Monoclinic Sn3Pb3SeS2Te3 from first principles

This crystal was built from SnGeSeTe (Cm; itself made from GeTe by substitution) by replacing 66.7% of the Se by S in an ordered pattern, then replacing Ge by Pb.

How was it computed?
rVV10: plane-wave DFT (our DFT code), gave the structure
HSE06@PBE: hybrid DFT (GPAW), at the rVV10 geometry
GLLB-SC: DFT with a model potential (GPAW), at the rVV10 geometry

Computing times, on virtual CPUs of a shared Intel Xeon (Granite Rapids) server
Method | k-points | One run
rVV10 (our DFT code) | 6×6×5 | not given
GLLB-SC (GPAW) | 6×6×5 | 4.8 min on 8 CPUs
HSE06@PBE (GPAW) | 3×3×3 | 7.6 min on 6 CPUs
One run is the wall time to compute the 12-atom cell from scratch, at fixed geometry with those k-points, plus any analysis of its bands, orbitals and charges, which differs between methods.

Spin-orbit coupling is left out of the properties listed below, though the crystal holds Pb and Te. The formation energy's elemental references include the S8 molecule. The geometry comes from the rVV10 functional, which tends to make lattice constants too large, by up to about 3%.

Where are the atoms?
Monoclinic, Cm (No. 8), with a = 7.697 Å, b = 13.325 Å, c = 7.697 Å, β = 109.1°
Pb 2a (0.190, 0, 0.536), 4b (0.179, 0.3293, 0.533)
S 4b (0.410, 0.1677, 0.756)
Se 2a (0.913, 0, 0.755)
Sn 4b (0.173, 0.1690, 0.987), 2a (0.664, 0, 0.989)
Te 4b (0.410, 0.3359, 0.244), 2a (0.410, 0, 0.243)

Sn has 2 S at 2.93 to 3.12, 1 Se at 3.03 to 3.15 and 3 Te at 3.13 to 3.27 Å.

What does the calculation predict?
Property | Method and value
Band gap (eV) | rVV10 gives 0.27, HSE06@PBE gives 0.56, GLLB-SC gives 0.74
Formation energy (eV/atom) | rVV10 gives −0.462
Volume per atom (Å³) | rVV10 gives 31.07
Harmonic-mean electron mass (m_e) | GLLB-SC gives 0.165
Harmonic-mean hole mass (m_e) | GLLB-SC gives 0.13

The rVV10 gap is so narrow that the bands may be crossed or inverted.